Relaxed structures: LaRu2SiAs

Biaxial strain was applied to LaRu2SiAs in the (001) plane. Positive strain is tensile. The atoms and the rest of the lattice relaxed, so that the only stress is the imposed one.

LaRu2SiAs (I4mm), relaxed in LAK (VASP):
{"group": "I4mm", "cell": {"a": 4.266, "c": 10.285}, "sites": [["As", "2a", 0, 0, 0.6317], ["La", "2a", 0, 0, 0.9998], ["Ru", "4b", 0, 0.5, 0.2528], ["Si", "2a", 0, 0, 0.3574]]}

LaRu2SiAs (I4mm), relaxed in MS-B86bl (VASP):
{"group": "I4mm", "cell": {"a": 4.214, "c": 10.124}, "sites": [["As", "2a", 0, 0, 0.6299], ["La", "2a", 0, 0, 0.0003], ["Ru", "4b", 0, 0.5, 0.252], ["Si", "2a", 0, 0, 0.3602]]}

LaRu2SiAs (I4mm), relaxed in HSE06 (our DFT code):
{"group": "I4mm", "cell": {"a": 4.207, "c": 10.111}, "sites": [["As", "2a", 0, 0, 0.6322], ["La", "2a", 0, 0, 0.0004], ["Ru", "4b", 0, 0.5, 0.2522], ["Si", "2a", 0, 0, 0.3573]]}

LaRu2SiAs (I4mm), relaxed in HISS (our DFT code):
{"group": "I4mm", "cell": {"a": 4.201, "c": 10.066}, "sites": [["As", "2a", 0, 0, 0.6334], ["La", "2a", 0, 0, 0.0003], ["Ru", "4b", 0, 0.5, 0.2522], ["Si", "2a", 0, 0, 0.3562]]}

LaRu2SiAs (I4mm), relaxed in optB88-vdW (CP2K):
{"group": "I4mm", "cell": {"a": 4.258, "c": 10.258}, "sites": [["As", "2a", 0, 0, 0.6284], ["La", "2a", 0, 0, 0.0004], ["Ru", "4b", 0, 0.5, 0.2534], ["Si", "2a", 0, 0, 0.3588]]}

LaRu2SiAs (I4mm), -1% biaxial strain in the (001) plane, relaxed in r2SCAN (our DFT code):
{"group": "I4mm", "cell": {"a": 4.179, "c": 10.313}, "sites": [["As", "2a", 0, 0, 0.6312], ["La", "2a", 0, 0, 0.0005], ["Ru", "4b", 0, 0.5, 0.2525], ["Si", "2a", 0, 0, 0.3577]]}

LaRu2SiAs (I4mm), -1% biaxial strain in the (001) plane, relaxed in PBEsol (our DFT code):
{"group": "I4mm", "cell": {"a": 4.149, "c": 10.165}, "sites": [["As", "2a", 0, 0, 0.6284], ["La", "2a", 0, 0, 0.0006], ["Ru", "4b", 0, 0.5, 0.2521], ["Si", "2a", 0, 0, 0.3612]]}

LaRu2SiAs (I4mm), -1% biaxial strain in the (001) plane, relaxed in MS-B86bl (VASP):
{"group": "I4mm", "cell": {"a": 4.172, "c": 10.214}, "sites": [["As", "2a", 0, 0, 0.6294], ["La", "2a", 0, 0, 0.0006], ["Ru", "4b", 0, 0.5, 0.2519], ["Si", "2a", 0, 0, 0.3606]]}

LaRu2SiAs (I4mm), -1% biaxial strain in the (001) plane, relaxed in HSE06 (our DFT code):
{"group": "I4mm", "cell": {"a": 4.164, "c": 10.204}, "sites": [["As", "2a", 0, 0, 0.6318], ["La", "2a", 0, 0, 0.0004], ["Ru", "4b", 0, 0.5, 0.2522], ["Si", "2a", 0, 0, 0.3577]]}

LaRu2SiAs (I4mm), -1% biaxial strain in the (001) plane, relaxed in HISS (our DFT code):
{"group": "I4mm", "cell": {"a": 4.159, "c": 10.155}, "sites": [["As", "2a", 0, 0, 0.6331], ["La", "2a", 0, 0, 0.0004], ["Ru", "4b", 0, 0.5, 0.2522], ["Si", "2a", 0, 0, 0.3565]]}

LaRu2SiAs (I4mm), -1% biaxial strain in the (001) plane, relaxed in optB88-vdW (CP2K):
{"group": "I4mm", "cell": {"a": 4.216, "c": 10.359}, "sites": [["As", "2a", 0, 0, 0.6281], ["La", "2a", 0, 0, 0.0004], ["Ru", "4b", 0, 0.5, 0.2534], ["Si", "2a", 0, 0, 0.3592]]}

LaRu2SiAs (I4mm), -0.5% biaxial strain in the (001) plane, relaxed in r2SCAN (our DFT code):
{"group": "I4mm", "cell": {"a": 4.2, "c": 10.26}, "sites": [["As", "2a", 0, 0, 0.6313], ["La", "2a", 0, 0, 0.0005], ["Ru", "4b", 0, 0.5, 0.2525], ["Si", "2a", 0, 0, 0.3576]]}

LaRu2SiAs (I4mm), -0.5% biaxial strain in the (001) plane, relaxed in PBEsol (our DFT code):
{"group": "I4mm", "cell": {"a": 4.17, "c": 10.115}, "sites": [["As", "2a", 0, 0, 0.6286], ["La", "2a", 0, 0, 0.0006], ["Ru", "4b", 0, 0.5, 0.2521], ["Si", "2a", 0, 0, 0.361]]}

LaRu2SiAs (I4mm), -0.5% biaxial strain in the (001) plane, relaxed in MS-B86bl (VASP):
{"group": "I4mm", "cell": {"a": 4.193, "c": 10.166}, "sites": [["As", "2a", 0, 0, 0.6296], ["La", "2a", 0, 0, 0.0005], ["Ru", "4b", 0, 0.5, 0.2519], ["Si", "2a", 0, 0, 0.3604]]}

LaRu2SiAs (I4mm), -0.5% biaxial strain in the (001) plane, relaxed in HSE06 (our DFT code):
{"group": "I4mm", "cell": {"a": 4.185, "c": 10.157}, "sites": [["As", "2a", 0, 0, 0.632], ["La", "2a", 0, 0, 0.0004], ["Ru", "4b", 0, 0.5, 0.2522], ["Si", "2a", 0, 0, 0.3575]]}

LaRu2SiAs (I4mm), -0.5% biaxial strain in the (001) plane, relaxed in HISS (our DFT code):
{"group": "I4mm", "cell": {"a": 4.18, "c": 10.109}, "sites": [["As", "2a", 0, 0, 0.6333], ["La", "2a", 0, 0, 0.0004], ["Ru", "4b", 0, 0.5, 0.2522], ["Si", "2a", 0, 0, 0.3563]]}

LaRu2SiAs (I4mm), -0.5% biaxial strain in the (001) plane, relaxed in optB88-vdW (CP2K):
{"group": "I4mm", "cell": {"a": 4.237, "c": 10.307}, "sites": [["As", "2a", 0, 0, 0.6282], ["La", "2a", 0, 0, 0.0004], ["Ru", "4b", 0, 0.5, 0.2534], ["Si", "2a", 0, 0, 0.359]]}

LaRu2SiAs (I4mm), +0.5% biaxial strain in the (001) plane, relaxed in r2SCAN (our DFT code):
{"group": "I4mm", "cell": {"a": 4.243, "c": 10.161}, "sites": [["As", "2a", 0, 0, 0.6316], ["La", "2a", 0, 0, 0.0004], ["Ru", "4b", 0, 0.5, 0.2525], ["Si", "2a", 0, 0, 0.3574]]}

LaRu2SiAs (I4mm), +0.5% biaxial strain in the (001) plane, relaxed in PBEsol (our DFT code):
{"group": "I4mm", "cell": {"a": 4.212, "c": 10.024}, "sites": [["As", "2a", 0, 0, 0.6291], ["La", "2a", 0, 0, 0.0005], ["Ru", "4b", 0, 0.5, 0.2521], ["Si", "2a", 0, 0, 0.3605]]}

LaRu2SiAs (I4mm), +0.5% biaxial strain in the (001) plane, relaxed in MS-B86bl (VASP):
{"group": "I4mm", "cell": {"a": 4.235, "c": 10.077}, "sites": [["As", "2a", 0, 0, 0.6301], ["La", "2a", 0, 0, 0.0004], ["Ru", "4b", 0, 0.5, 0.252], ["Si", "2a", 0, 0, 0.36]]}

LaRu2SiAs (I4mm), +0.5% biaxial strain in the (001) plane, relaxed in HSE06 (our DFT code):
{"group": "I4mm", "cell": {"a": 4.227, "c": 10.07}, "sites": [["As", "2a", 0, 0, 0.6324], ["La", "2a", 0, 0, 0.0004], ["Ru", "4b", 0, 0.5, 0.2522], ["Si", "2a", 0, 0, 0.3572]]}

LaRu2SiAs (I4mm), +0.5% biaxial strain in the (001) plane, relaxed in HISS (our DFT code):
{"group": "I4mm", "cell": {"a": 4.222, "c": 10.023}, "sites": [["As", "2a", 0, 0, 0.6336], ["La", "2a", 0, 0, 0.0003], ["Ru", "4b", 0, 0.5, 0.2522], ["Si", "2a", 0, 0, 0.3561]]}

LaRu2SiAs (I4mm), +0.5% biaxial strain in the (001) plane, relaxed in optB88-vdW (CP2K):
{"group": "I4mm", "cell": {"a": 4.279, "c": 10.211}, "sites": [["As", "2a", 0, 0, 0.6286], ["La", "2a", 0, 0, 0.0004], ["Ru", "4b", 0, 0.5, 0.2534], ["Si", "2a", 0, 0, 0.3587]]}

LaRu2SiAs (I4mm), +1% biaxial strain in the (001) plane, relaxed in r2SCAN (our DFT code):
{"group": "I4mm", "cell": {"a": 4.264, "c": 10.116}, "sites": [["As", "2a", 0, 0, 0.6317], ["La", "2a", 0, 0, 0.0004], ["Ru", "4b", 0, 0.5, 0.2525], ["Si", "2a", 0, 0, 0.3573]]}

LaRu2SiAs (I4mm), +1% biaxial strain in the (001) plane, relaxed in PBEsol (our DFT code):
{"group": "I4mm", "cell": {"a": 4.233, "c": 9.982}, "sites": [["As", "2a", 0, 0, 0.6293], ["La", "2a", 0, 0, 0.0005], ["Ru", "4b", 0, 0.5, 0.2521], ["Si", "2a", 0, 0, 0.3603]]}

LaRu2SiAs (I4mm), +1% biaxial strain in the (001) plane, relaxed in LAK (VASP):
{"group": "I4mm", "cell": {"a": 4.308, "c": 10.195}, "sites": [["As", "2a", 0, 0, 0.6319], ["La", "2a", 0, 0, 0.9997], ["Ru", "4b", 0, 0.5, 0.2528], ["Si", "2a", 0, 0, 0.3572]]}

LaRu2SiAs (I4mm), +1% biaxial strain in the (001) plane, relaxed in MS-B86bl (VASP):
{"group": "I4mm", "cell": {"a": 4.256, "c": 10.04}, "sites": [["As", "2a", 0, 0, 0.6303], ["La", "2a", 0, 0, 0.0004], ["Ru", "4b", 0, 0.5, 0.252], ["Si", "2a", 0, 0, 0.3598]]}

LaRu2SiAs (I4mm), +1% biaxial strain in the (001) plane, relaxed in HSE06 (our DFT code):
{"group": "I4mm", "cell": {"a": 4.248, "c": 10.03}, "sites": [["As", "2a", 0, 0, 0.6326], ["La", "2a", 0, 0, 0.0003], ["Ru", "4b", 0, 0.5, 0.2522], ["Si", "2a", 0, 0, 0.357]]}

LaRu2SiAs (I4mm), +1% biaxial strain in the (001) plane, relaxed in HISS (our DFT code):
{"group": "I4mm", "cell": {"a": 4.243, "c": 9.982}, "sites": [["As", "2a", 0, 0, 0.6338], ["La", "2a", 0, 0, 0.0003], ["Ru", "4b", 0, 0.5, 0.2522], ["Si", "2a", 0, 0, 0.3559]]}

LaRu2SiAs (I4mm), +1% biaxial strain in the (001) plane, relaxed in optB88-vdW (CP2K):
{"group": "I4mm", "cell": {"a": 4.301, "c": 10.167}, "sites": [["As", "2a", 0, 0, 0.6288], ["La", "2a", 0, 0, 0.0004], ["Ru", "4b", 0, 0.5, 0.2534], ["Si", "2a", 0, 0, 0.3585]]}

LaRu2SiAs (I4mm), +1% biaxial strain in the (001) plane, other dimensions held, relaxed in r2SCAN (our DFT code):
{"group": "I4mm", "cell": {"a": 4.264, "c": 10.21}, "sites": [["As", "2a", 0, 0, 0.6326], ["La", "2a", 0, 0, 0.0004], ["Ru", "4b", 0, 0.5, 0.2525], ["Si", "2a", 0, 0, 0.3563]]}

LaRu2SiAs (I4mm), +1% biaxial strain in the (001) plane, other dimensions held, relaxed in PBEsol (our DFT code):
{"group": "I4mm", "cell": {"a": 4.233, "c": 10.068}, "sites": [["As", "2a", 0, 0, 0.63], ["La", "2a", 0, 0, 0.0005], ["Ru", "4b", 0, 0.5, 0.2522], ["Si", "2a", 0, 0, 0.3596]]}

LaRu2SiAs (I4mm), +1% biaxial strain in the (001) plane, other dimensions held, relaxed in MS-B86bl (VASP):
{"group": "I4mm", "cell": {"a": 4.256, "c": 10.122}, "sites": [["As", "2a", 0, 0, 0.631], ["La", "2a", 0, 0, 0.0005], ["Ru", "4b", 0, 0.5, 0.252], ["Si", "2a", 0, 0, 0.359]]}

LaRu2SiAs (I4mm), +1% biaxial strain in the (001) plane, other dimensions held, relaxed in HSE06 (our DFT code):
{"group": "I4mm", "cell": {"a": 4.248, "c": 10.114}, "sites": [["As", "2a", 0, 0, 0.6334], ["La", "2a", 0, 0, 0.0004], ["Ru", "4b", 0, 0.5, 0.2523], ["Si", "2a", 0, 0, 0.3561]]}

LaRu2SiAs (I4mm), +1% biaxial strain in the (001) plane, other dimensions held, relaxed in HISS (our DFT code):
{"group": "I4mm", "cell": {"a": 4.243, "c": 10.066}, "sites": [["As", "2a", 0, 0, 0.6347], ["La", "2a", 0, 0, 0.0003], ["Ru", "4b", 0, 0.5, 0.2522], ["Si", "2a", 0, 0, 0.355]]}

LaRu2SiAs (I4mm), +1% biaxial strain in the (001) plane, other dimensions held, relaxed in optB88-vdW (CP2K):
{"group": "I4mm", "cell": {"a": 4.301, "c": 10.258}, "sites": [["As", "2a", 0, 0, 0.6295], ["La", "2a", 0, 0, 0.0004], ["Ru", "4b", 0, 0.5, 0.2534], ["Si", "2a", 0, 0, 0.3577]]}
